Relaxed structures: MnTi2O4

In MnTi2O4, every Ti atom was replaced by Cr or Co. Each began in the structure of MnTi2O4, and the atoms and the lattice relaxed within its symmetry.

MnCr2O4 (Fd-3m), spin-polarized, relaxed in r2SCAN (VASP):
{"group": "Fd-3m", "origin": 2, "cell": {"a": 8.431}, "sites": [["Cr", "16c", 0, 0, 0], ["Mn", "8b", 0.125, 0.125, 0.625], ["O", "32e", 0.0135, 0.0135, 0.2365]]}
